Computed properties of Fe3Co4Pt5 (Pmmm)

Fe3Co4Pt5 was built from Fe3Co4Ni5 (Pmmm; itself made from Ni3Fe by substitution) by replacing Ni by Pt.

How was it computed?
The geometry is from PBE (our DFT code, 420 eV cutoff) under symmetry constraints. Single-point runs followed with r2SCAN (VASP). Values from the machine-learned potential MACE-MPA-0 follow a separate relaxation.

Computing times, on virtual CPUs of a shared Intel Xeon (Granite Rapids) server
Method | k-points | One run
PBE (our DFT code) | 10×10×3 | 68 s on 16 CPUs
r2SCAN (VASP) | 10×10×3 | not given
MACE-MPA-0 | n/a | under 1 s on 1 CPU
One run is the wall time to compute the 12-atom cell from scratch, at fixed geometry with those k-points, plus any analysis of its bands, orbitals and charges, which differs between methods.

Bulk Fe3Co4Pt5 was computed with parallel spins. At its relaxed geometry under PBE, one antiparallel start ends about 40 meV per magnetic atom higher, and no other order was tried.

Where are the atoms?
The crystal is orthorhombic (Pmmm). Its primitive cell in JSON:
{"lattice_angstrom": [[3.7975, 0.0, 0.0], [0.0, 3.7376, 0.0], [0.0, 0.0, 11.2953]], "species": ["Fe", "Fe", "Fe", "Co", "Co", "Co", "Co", "Pt", "Pt", "Pt", "Pt", "Pt"], "fractional": [[0.0, 0.0, 0.829], [0.0, 0.0, 0.5], [0.0, 0.0, 0.171], [0.5, 0.0, 0.6548], [0.5, 0.0, 0.3452], [0.5, 0.5, 0.5], [0.5, 0.0, 0.0], [0.0, 0.5, 0.6585], [0.5, 0.5, 0.8297], [0.0, 0.5, 0.3415], [0.0, 0.5, 0.0], [0.5, 0.5, 0.1703]]}

What does the calculation predict?
Property | PBE | MACE-MPA-0 | r2SCAN
Formation energy (eV/atom) | −0.153 | −0.161 | n/a
Spin moment per atom (μB) | 1.48 | n/a | 1.59
Volume per atom (Å³) | 13.36 | 13.44 | n/a
Bulk modulus (GPa) | n/a | 214 | n/a

It has no band gap in PBE.

What is known of its stability?
At 0 K, MACE-MPA-0 finds no imaginary vibration in a supercell of 48 atoms.